Magnetic moments of Ba2Sr2V3O10 (Fmm2)

The starting structure is that of Sr4V3O10 (I4/mmm), with the Sr on one of its sites replaced by Ba.

Method
VASP relaxed the atoms and the lattice in PBE+U, with PBE PAW potentials (O, V_pv, Sr_sv, Ba_sv_GW), a 520 eV cutoff, Gaussian smearing of 0.05 eV, U = 3.25 eV on V d and 6×6×6 k-points along the computed cell's own vectors. r2SCAN was run once at that geometry, with no U, from the same starting spins. The spins are collinear and spin–orbit coupling is left out, so no moment has an orbital part. An atom's moment is the part within a sphere round it, so the atoms' moments needn't add up to the cell's. In a test, such moments on V to Ni lay typically 0.2 to 0.4 μB from measured ordered moments. In a test, a search of spin orders like the one below ended with antiparallel spins for three in four known antiferromagnets, and with parallel ones for seven in eight ferromagnets.

Computing times, on virtual CPUs of a shared Intel Xeon server
Method | k-points | Work | Runs | Total CPU time
PBE+U (VASP) | 6×6×6 | 1 cell of 17 atoms, relaxed | 16 | 52 h
r2SCAN (VASP) | 6×6×6 | 1 cell of 17 atoms, fixed geometry | 1 | 6.1 h
A total includes any relaxation, mostly from another method's geometry, and further runs for band edges, spin states, other properties or references, whose cells and meshes can differ.

The PBE+U formation energy is against the pure elements, each relaxed by the same method but with no U on V. It includes the fitted corrections of Wang et al. (2021) that the Materials Project uses: −0.687 eV for each O and −1.700 eV for each V. In a test on known compounds, such values lay typically 0.05 eV per atom from measured enthalpies, and over 0.18 in one case of ten. It doesn't show whether the crystal is stable against other compounds.

Structure
The crystal is orthorhombic (Fmm2). Its 17-atom cell in JSON:
{"lattice_angstrom": [[-0.0095, -4.021, 0.0], [-4.021, -0.0095, 0.0], [2.0058, -2.0058, -14.082]], "species": ["O", "O", "O", "O", "O", "O", "O", "O", "O", "O", "V", "V", "V", "Sr", "Sr", "Ba", "Ba"], "fractional": [[0.795, 0.2073, 0.4198], [0.214, 0.7882, 0.5817], [0.3613, 0.1418, 0.2855], [0.8605, 0.6409, 0.2855], [0.6462, 0.857, 0.7159], [0.1453, 0.3561, 0.7159], [0.9306, 0.0716, 0.1448], [0.9837, 0.5208, 0.0007], [0.0747, 0.9276, 0.8567], [0.4815, 0.0185, 0.0007], [0.8604, 0.1419, 0.2862], [0.1459, 0.8564, 0.7152], [0.0228, 0.9795, 0.0007], [0.7041, 0.2982, 0.5987], [0.3021, 0.7002, 0.4027], [0.5773, 0.425, 0.8562], [0.4327, 0.5695, 0.1453]]}

Spin moments in μB, in the same order of atoms:
PBE+U: −0.04 −0.04 0.02 0.02 0.02 0.02 −0.03 −0.03 −0.03 −0.03 1.00 1.00 0.99 0.00 0.00 0.00 0.00
r2SCAN: −0.04 −0.04 0.01 0.01 0.01 0.01 −0.06 −0.05 −0.06 −0.05 0.99 0.99 1.08 0.00 0.00 0.00 0.00

Results
Net spin moment of the 17-atom cell: PBE+U gives 3.00 μB, r2SCAN gives 3.00 μB
Formation energy: PBE+U gives −2.927 eV/atom
Volume: PBE+U gives 13.39 Å³ per atom

In PBE+U the state given has parallel spins, and a gap at the computed k-points. Its spins started with sizes of 3 μB on V. The crystal was first relaxed from a start with parallel spins, and two other patterns of signs were then tried at that geometry. The first state was taken further. The nearest other had antiparallel spins that don't cancel, with a net moment of 1.23 μB for this cell, and lay 5 meV per atom of V above it. So small a difference leaves the true order open. While the symmetry was kept, the lowest of these states had partly filled d levels and no gap. So it was relaxed again with no symmetry, which lets the d orbitals fill otherwise. That lowered it by 8 meV per atom, and gave the structure and values here. The orders weren't compared again. Any distortions of under 0.02 Å were then averaged out. The crystal started in the space group I4/mmm and ended in Fmm2. That change may belong to this one state at 0 K, and need not be seen in a sample.